Relaxed structures: Ga6N5Sb

One point defect at a time was put into Ga6N5Sb: N vacancy (site 3 of 5); N-on-Ga antisite (site 1 of 6); O interstitial. The perfect cell has 24 atoms. Its lattice was held, and the atoms relaxed.

Ga6N5Sb (Pm), relaxed in r2SCAN:
{"group": "Pm", "cell": {"a": 5.909, "b": 3.3, "c": 8.403, "beta": 90.45}, "sites": [["Ga", "1a", 0.3423, 0, 0.6783], ["Ga", "1a", 0.6658, 0, 0.3323], ["Ga", "1a", 0.9414, 0, 0.9483], ["Ga", "1b", 0.1643, 0.5, 0.394], ["Ga", "1b", 0.5522, 0.5, 0.9843], ["Ga", "1b", 0.8217, 0.5, 0.6514], ["N", "1a", 0.341, 0, 0.4453], ["N", "1a", 0.6717, 0, 0.0791], ["N", "1a", 0.9912, 0, 0.7214], ["N", "1b", 0.5128, 0.5, 0.7491], ["N", "1b", 0.8208, 0.5, 0.419], ["Sb", "1b", 0.1746, 0.5, 0.0975]]}

Ga6N5Sb (Pm), relaxed in PBEsol:
{"group": "Pm", "cell": {"a": 5.916, "b": 3.259, "c": 8.448, "beta": 90.38}, "sites": [["Ga", "1a", 0.1621, 0, 0.3963], ["Ga", "1a", 0.5534, 0, 0.9828], ["Ga", "1a", 0.821, 0, 0.6508], ["Ga", "1b", 0.3415, 0.5, 0.678], ["Ga", "1b", 0.6638, 0.5, 0.3317], ["Ga", "1b", 0.94, 0.5, 0.9458], ["N", "1a", 0.5128, 0, 0.7492], ["N", "1a", 0.8205, 0, 0.4192], ["N", "1b", 0.3408, 0.5, 0.4457], ["N", "1b", 0.6737, 0.5, 0.0798], ["N", "1b", 0.9931, 0.5, 0.7205], ["Sb", "1a", 0.1772, 0, 0.1]]}

A neutral N vacancy (site 3 of 5) in Ga6N5Sb (Pm), 24-atom cell, relaxed in r2SCAN:
23
Lattice="0 -6.6006 0 5.9092 -3.3003 0.0234 0.0332 3.3003 8.4029" pbc="T T T"
N 1.795 -3.3 0.671
Sb 4.755 -8.38 0.802
Sb 4.755 -4.821 0.802
Ga 1.953 -3.3 2.805
Ga 2.143 -6.601 2.92
Ga 4.989 -4.943 3.302
Ga 4.989 -1.658 3.302
N 1.083 -4.952 3.543
N 1.083 -1.649 3.543
N 4.03 -6.601 3.807
N 3.93 -3.3 3.754
Ga 1.093 -4.948 5.491
Ga 1.093 -1.652 5.491
Ga 3.905 -3.3 5.706
Ga 4.003 0 5.749
N 0.107 -3.3 6.078
N 0.08 0 6.093
N 2.949 -4.981 6.257
N 2.949 -1.619 6.257
Ga 0.716 -3.3 7.95
Ga 0.204 0 8.018
Ga 2.494 -1.641 8.226
Ga 2.494 1.641 8.226

A neutral N vacancy (site 3 of 5) in Ga6N5Sb (Pm), 24-atom cell, relaxed in PBEsol:
23
Lattice="0 -6.5181 0 5.9162 -3.259 0.0199 0.028 3.259 8.4481" pbc="T T T"
N 1.815 -3.259 0.674
Sb 4.75 -8.256 0.828
Sb 4.75 -4.78 0.828
Ga 1.97 -3.259 2.813
Ga 2.163 -6.518 2.899
Ga 5.009 -4.884 3.336
Ga 5.009 -1.634 3.336
N 1.091 -4.893 3.559
N 1.091 -1.625 3.559
N 4.032 -6.518 3.838
N 3.938 -3.259 3.774
Ga 1.092 -4.886 5.509
Ga 1.092 -1.632 5.509
Ga 3.907 -3.259 5.733
Ga 3.992 0 5.781
N 0.083 -3.259 6.1
N 0.067 0 6.116
N 2.938 -4.912 6.301
N 2.938 -1.606 6.301
Ga 0.648 -3.259 7.971
Ga 0.23 0 8.038
Ga 2.494 -1.655 8.269
Ga 2.494 1.655 8.269

A neutral N-on-Ga antisite (site 1 of 6) in Ga6N5Sb (Pm), 24-atom cell, relaxed in r2SCAN:
24
Lattice="0 -6.6006 0 5.9092 -3.3003 0.0234 0.0332 3.3003 8.4029" pbc="T T T"
Sb 5.068 -8.493 0.595
Sb 5.068 -4.708 0.595
N 1.986 -3.3 0.725
N 2.271 -6.601 1.005
Ga 1.962 -3.3 2.817
Ga 2.048 -6.601 2.895
Ga 4.956 -4.934 3.197
Ga 4.956 -1.667 3.197
N 1.052 -4.936 3.567
N 1.052 -1.665 3.567
N 3.905 -3.3 3.732
N 3.957 -6.601 3.763
Ga 1 -4.944 5.516
Ga 1 -1.656 5.516
Ga 3.848 -3.3 5.714
Ga 3.796 0 5.738
N 0.039 0 6.092
N 5.814 -6.601 6.21
N 2.811 -4.925 6.347
N 2.811 -1.676 6.347
N 0.305 -3.3 7.566
Ga 0.395 0 8.025
Ga 2.666 -1.724 8.384
Ga 2.666 1.724 8.384

A neutral N-on-Ga antisite (site 1 of 6) in Ga6N5Sb (Pm), 24-atom cell, relaxed in PBEsol:
24
Lattice="0 -6.5181 0 5.9162 -3.259 0.0199 0.028 3.259 8.4481" pbc="T T T"
Sb 5.041 -8.391 0.626
Sb 5.041 -4.645 0.626
N 1.96 -3.259 0.721
N 2.279 -6.518 1.027
Ga 1.968 -3.259 2.822
Ga 2.057 -6.518 2.917
Ga 4.961 -4.884 3.219
Ga 4.961 -1.634 3.219
N 1.054 -4.876 3.581
N 1.054 -1.642 3.581
N 3.905 -3.259 3.747
N 3.958 -6.518 3.811
Ga 1.02 -4.887 5.526
Ga 1.02 -1.631 5.526
Ga 3.857 -3.259 5.734
Ga 3.811 0 5.785
N 0.029 0 6.117
N 5.855 -6.518 6.258
N 2.816 -4.863 6.384
N 2.816 -1.655 6.384
N 0.351 -3.259 7.57
Ga 0.372 0 8.041
Ga 2.627 -1.71 8.411
Ga 2.627 1.71 8.411

A neutral O interstitial in Ga6N5Sb (Pm), 24-atom cell, relaxed in r2SCAN:
25
Lattice="0 -6.6006 0 5.9092 -3.3003 0.0234 0.0332 3.3003 8.4029" pbc="T T T"
N 1.958 -6.656 0.427
N 1.958 -3.244 0.427
Sb 5.081 -4.95 0.784
Sb 4.896 -8.251 0.872
O 3.006 -4.95 2.063
Ga 2.131 -6.481 2.821
Ga 2.131 -3.42 2.821
Ga 4.951 -4.95 3.279
N 1.23 -1.65 3.421
Ga 5.025 -1.65 3.394
N 1.027 -4.95 3.604
N 4.039 -6.635 3.794
N 4.039 -3.266 3.794
Ga 1.207 -1.65 5.347
Ga 1.132 -4.95 5.481
Ga 3.977 -3.285 5.699
Ga 3.977 -0.015 5.699
N 0.142 -3.262 5.987
N 0.142 -0.038 5.987
N 2.996 -4.95 6.211
N 2.987 -1.65 6.287
Ga 0.423 -3.2 7.831
Ga 0.423 -0.1 7.831
Ga 2.748 1.65 8.138
Ga 2.762 -1.65 8.331

A neutral O interstitial in Ga6N5Sb (Pm), 24-atom cell, relaxed in PBEsol:
25
Lattice="0 -6.5181 0 5.9162 -3.259 0.0199 0.028 3.259 8.4481" pbc="T T T"
N 1.938 -6.567 0.441
N 1.938 -3.211 0.441
Sb 5.089 -4.889 0.795
Sb 4.874 -8.148 0.895
O 3.044 -4.889 2.071
Ga 2.137 -6.41 2.828
Ga 2.137 -3.367 2.828
Ga 4.964 -4.889 3.3
N 1.227 -1.63 3.434
Ga 5.052 -1.63 3.42
N 1.048 -4.889 3.619
N 4.044 -6.555 3.819
N 4.044 -3.222 3.819
Ga 1.207 -1.63 5.366
Ga 1.138 -4.889 5.508
Ga 3.983 -3.244 5.728
Ga 3.983 -0.015 5.728
N 0.133 -3.22 6.011
N 0.133 -0.039 6.011
N 2.994 -4.889 6.251
N 2.981 -1.63 6.319
Ga 0.406 -3.14 7.861
Ga 0.406 -0.119 7.861
Ga 2.729 1.63 8.176
Ga 2.765 -1.63 8.355
